Relaxed structures: PbBi2Nb2O9

Hydrostatic pressure was applied to PbBi2Nb2O9. The atoms and the lattice relaxed at each pressure.

PbBi2Nb2O9 (I4/mmm), unstable to distortion according to a learned potential, relaxed in PBE+D3(BJ) (VASP):
{"group": "I4/mmm", "cell": {"a": 3.925, "c": 24.675}, "sites": [["Bi", "4e", 0, 0, 0.2], ["Nb", "4e", 0, 0, 0.4119], ["O", "2b", 0, 0, 0.5], ["O", "4d", 0, 0.5, 0.25], ["O", "4e", 0, 0, 0.3361], ["O", "8g", 0, 0.5, 0.0806], ["Pb", "2a", 0, 0, 0]]}

PbBi2Nb2O9 (I4/mmm), at 4 GPa, relaxed in PBE+D3(BJ) (VASP):
{"group": "I4/mmm", "cell": {"a": 3.907, "c": 24.106}, "sites": [["Bi", "4e", 0, 0, 0.1994], ["Nb", "4e", 0, 0, 0.4108], ["O", "2b", 0, 0, 0.5], ["O", "4d", 0, 0.5, 0.25], ["O", "4e", 0, 0, 0.3337], ["O", "8g", 0, 0.5, 0.0816], ["Pb", "2a", 0, 0, 0]]}

PbBi2Nb2O9 (I4/mmm), at 8 GPa, relaxed in PBE+D3(BJ) (VASP):
{"group": "I4/mmm", "cell": {"a": 3.892, "c": 23.601}, "sites": [["Bi", "4e", 0, 0, 0.199], ["Nb", "4e", 0, 0, 0.4098], ["O", "2b", 0, 0, 0.5], ["O", "4d", 0, 0.5, 0.25], ["O", "4e", 0, 0, 0.3315], ["O", "8g", 0, 0.5, 0.0824], ["Pb", "2a", 0, 0, 0]]}

PbBi2Nb2O9 (I4/mmm), at 16 GPa, relaxed in PBE+D3(BJ) (VASP):
{"group": "I4/mmm", "cell": {"a": 3.868, "c": 22.767}, "sites": [["Bi", "4e", 0, 0, 0.1983], ["Nb", "4e", 0, 0, 0.4082], ["O", "2b", 0, 0, 0.5], ["O", "4d", 0, 0.5, 0.25], ["O", "4e", 0, 0, 0.3277], ["O", "8g", 0, 0.5, 0.0837], ["Pb", "2a", 0, 0, 0]]}
